Crystal record: PrNi2As2 (P4/nmm)

The starting structure is Materials Project mp-1087218.

Method
VASP relaxed the atoms and the lattice in PBE, with PBE PAW potentials (Ni_pv, As, Pr_3), a 520 eV cutoff, Gaussian smearing of 0.1 eV and 6×6×3 k-points along the computed cell's own vectors. The spins are collinear and spin–orbit coupling is left out, so no moment has an orbital part. An atom's moment is the part within a sphere round it, so the atoms' moments needn't add up to the cell's.

Computing times, on virtual CPUs of a shared Intel Xeon server
Method | k-points | Work | Runs | Total CPU time
PBE (VASP) | 6×6×3 | 1 cell of 10 atoms, relaxed | 5 | 2.1 h
A total includes any relaxation, mostly from another method's geometry, and further runs for band edges, spin states, other properties or references, whose cells and meshes can differ.

The 4f electrons of Pr are frozen in the core, as in Pr³⁺, so no computed moment includes theirs. By Hund's rules the free ion has 3.2 μB, from spin and orbit together, and a crystal's field can lower that. The PBE formation energy is against the pure elements, each relaxed by the same method, and has no fitted corrections. In a test on known compounds, such values lay typically 0.05 eV per atom from measured enthalpies, and over 0.18 in one case of ten. It doesn't show whether the crystal is stable against other compounds.

Structure
The crystal is tetragonal (P4/nmm). Its 10-atom cell in JSON:
{"lattice_angstrom": [[4.2274, 0.0, 0.0], [0.0, 4.2274, 0.0], [0.0, 0.0, 9.4879]], "species": ["Ni", "Ni", "Ni", "Ni", "As", "As", "As", "As", "Pr", "Pr"], "fractional": [[0.0, 0.0, 0.0], [0.5, 0.5, 0.0], [0.0, 0.5, 0.6179], [0.5, 0.0, 0.3821], [0.0, 0.0, 0.5], [0.5, 0.5, 0.5], [0.0, 0.5, 0.8715], [0.5, 0.0, 0.1285], [0.0, 0.5, 0.2475], [0.5, 0.0, 0.7525]]}

Spin moments in μB, without the 4f electrons of Pr, in the same order of atoms:
PBE: 0.00 0.00 0.00 0.00 0.00 0.00 0.00 0.00 0.00 0.00

Results
Net spin moment of the 10-atom cell, without the 4f electrons of Pr: PBE gives 0.00 μB
Formation energy: PBE gives −0.827 eV/atom
Volume: PBE gives 16.96 Å³ per atom

In PBE the state given has no atom with a moment of 0.1 μB or more, and no gap or one of under 0.1 eV. Its spins started with sizes of 1.5 μB on Ni. The crystal was first relaxed from a start with parallel spins, and two other patterns of signs were then tried at that geometry. Both ended with much the same moments as the first. An order that wasn't tried may lie lower. The relaxation kept the symmetry of the atoms and their starting spins. Any distortions of under 0.02 Å were then averaged out.